Relaxed structures: CdI2

Biaxial strain was applied to a sheet of CdI2 in its plane. Positive strain is tensile. Only the atoms relaxed in the strained cells.

A sheet of CdI2, relaxed in vdW-DF2 (SIESTA):
3
Lattice="4.4468 0 0 -2.2234 3.851 0 0 0 16.4641" pbc="T T F"
I 0 2.567 6.442
Cd 0 0 8.232
I 2.223 1.284 10.022

A sheet of CdI2, +1% biaxial strain in its plane, relaxed in vdW-DF2 (SIESTA):
3
Lattice="4.4913 0 0 -2.2457 3.8896 0 0 0 16.4641" pbc="T T F"
I 0 2.593 6.459
Cd 0 0 8.232
I 2.246 1.297 10.005

A sheet of CdI2, +2% biaxial strain in its plane, relaxed in vdW-DF2 (SIESTA):
3
Lattice="4.5358 0 0 -2.2679 3.9281 0 0 0 16.4641" pbc="T T F"
I 0 2.619 6.475
Cd 0 0 8.232
I 2.268 1.309 9.989

A sheet of CdI2, +4% biaxial strain in its plane, relaxed in PBEsol (GPAW):
3
Lattice="4.3862 0 0 -2.1931 3.7986 0 0 0 16.4641" pbc="T T F"
I 0 2.532 6.604
Cd 0 0 8.232
I 2.193 1.266 9.86

A sheet of CdI2, +4% biaxial strain in its plane, relaxed in PBE (VASP):
3
Lattice="4.5052 0 0 -2.2526 3.9017 0 0 0 16.4641" pbc="T T F"
I 0 2.601 6.584
Cd 0 0 8.232
I 2.253 1.301 9.88

A sheet of CdI2, +4% biaxial strain in its plane, relaxed in r2SCAN (GPAW):
3
Lattice="4.4606 0 0 -2.2303 3.863 0 0 0 16.4641" pbc="T T F"
I 0 2.575 6.59
Cd 0 0 8.232
I 2.23 1.288 9.874

A sheet of CdI2, +4% biaxial strain in its plane, relaxed in vdW-DF2 (SIESTA):
3
Lattice="4.6247 0 0 -2.3124 4.0051 0 0 0 16.4641" pbc="T T F"
I 0 2.67 6.509
Cd 0 0 8.232
I 2.312 1.335 9.955
